Crystal record: CoAgNi4Ga2 (I4/mmm)

CoAgNi4Ga2 was derived from PtNi2Ga (P4/mmm) by replacing Pt by Co, then replacing 50% of the Co by Ag in an ordered pattern. The last r2SCAN run on this cell left a stress of 1.3 GPa, so it isn't at rest in the electronic state that this run found.

Method
Our DFT code relaxed the cell in r2SCAN, with our DFT code's soft PAW datasets, plane waves to 500 eV, Gaussian smearing of 0.1 eV. A copy was also relaxed with the hybrid HSE06 (our DFT code) and PBEsol (our DFT code).

Computing times, on virtual CPUs of a shared Intel Xeon server
Method | k-points | One run
r2SCAN (our DFT code) | 10×10×10 | 2.6 min on 2 CPUs
PBEsol (our DFT code) | 10×10×10 | 3.8 min on 1 CPU
SCAN+rVV10 (VASP) | 10×10×10 | not given
r2SCAN+rVV10 (our DFT code) | 10×10×10 | 3.5 min on 1 CPU
HSE06 (our DFT code) | 8×8×8 | 74 s on 16 CPUs
PBEsol+DMFT (w2dynamics) | 10×10×10 | not given
One run is the wall time to compute the 8-atom cell from scratch, at fixed geometry with those k-points, plus any analysis of its bands, orbitals and charges, which differs between methods. DMFT's k-points and times are for primitive cells, which can have fewer atoms, and one run covers its bands and all the iterations of its loop.

r2SCAN tends to overstate a metal's moments. HSE06 tends to make a metal's bands too wide and its moments too large, so a GGA is often nearer to measurement. The density of states is a broadened average over interpolated bands, and can be 20% or more from the value at the Fermi level itself. Bulk CoAgNi4Ga2 was computed with parallel spins. At its relaxed geometry under PBEsol, the lower of two antiparallel starts ends about 30 meV per magnetic atom higher, and no other order was tried. That test may not hold for r2SCAN, which finds much larger moments.

Structure
The crystal is tetragonal (I4/mmm). Its primitive cell in POSCAR format:
CoAgNi4Ga2
1.0
0 -5.2872 0
0 0 -5.2872
3.4693 2.6436 2.6436
Ni Ga Ag Co
4 2 1 1
Direct
0 0 0.5
0.5 0.5 0.5
0 0.5 0.5
0.5 0 0.5
0.5 0 0
0 0.5 0
0 0 0
0.5 0.5 0

Properties
Property | r2SCAN | HSE06 | PBEsol
Formation energy (eV/atom) | −0.095 | −0.160 | −0.128
Spin moment per atom (μB) | 0.28 | 0.26 | 0.25
Volume per atom (Å³) | 12.12 | 12.32 | 11.87
Bulk modulus (GPa) | n/a | n/a | 187
Density of states within 0.4 eV of E_F (states/eV per atom) | 0.55 | 0.28 | 0.98
Shear modulus (GPa) | n/a | n/a | 72

It has no band gap in r2SCAN. It has none in HSE06 either. Dynamical mean-field theory (PBEsol+DMFT in w2dynamics; U = 7.3 eV and J = 0.88 eV on Co d; U = 8.5 eV and J = 0.93 eV on Ni d) describes the paramagnet at 600 K. Such results depend on U and J. The paramagnet is a metal whose quasiparticles are damped, so its mass enhancement is rough. It has a mass enhancement of 3.4 and unscreened d moments of up to 1.5 μB.

Stability
At 0 K, r2SCAN finds no imaginary vibration at the zone centre. Its r2SCAN energy of mixing from CoNi2Ga and AgNi2Ga in the P4/mmm structure is +28 meV/atom.